Crystal record: Ru2CoRh (P4mm)

This crystal was modelled from Ru2IrRh (P4mm; itself made from Ir by substitution) by replacing Ir by Co.

Method
Structure relaxed by PBE in the program VASP. Relaxed separately: the machine-learned potential MACE-MPA-0.

Computing times, on virtual CPUs of a shared server
Method | k-points | One run
PBE (VASP) | 15×15×5 | 5.5 min on 1 CPU
MACE-MPA-0 | n/a | under 1 s on 1 CPU
One run is the wall time to compute the 4-atom cell from scratch, at fixed geometry with those k-points, plus any analysis of its bands, orbitals and charges, which differs between methods.

The plasma energy is the unscreened one, from the bands' slopes on the Fermi surface, which was sampled on a fine grid of its own, and not on the k-mesh. It is not the plasmon's energy, which is shifted by transitions between bands. Among metals that have been measured, Drude fits to optical data mostly come within 10% of such values for simple and noble metals. They are up to about 40% lower for transition metals and their compounds, and lower still for strongly correlated ones. The mean over directions is a root mean square. Bulk Ru2CoRh was computed with parallel spins. At its relaxed geometry under PBE, the lower of two antiparallel starts ends within 15 meV per magnetic atom, so the true order is left open.

Structure
The crystal is tetragonal (P4mm). Its primitive cell in POSCAR format:
Ru2CoRh
1.0
2.6752 0 0
0 2.6752 0
0 0 7.3624
Ru Rh Co
2 1 1
Direct
0 0 0.003
0.5 0.5 0.2587
0.5 0.5 0.7407
0 0 0.4977

Properties
Method | Formation energy (eV/atom) | Spin moment per atom (μB) | Volume per atom (Å³) | Drude plasma energy (mean over directions), in eV
PBE | 0.100 | 0.39 | 13.17 | 7.31
MACE-MPA-0 | 0.119 | n/a | 13.35 | n/a

It has no band gap in PBE, and the states at the Fermi level are mainly Ru d, Co d and Rh d.

Stability
At 0 K, MACE-MPA-0 finds no imaginary vibration in a supercell of 64 atoms. In PBE it is unstable against its elements.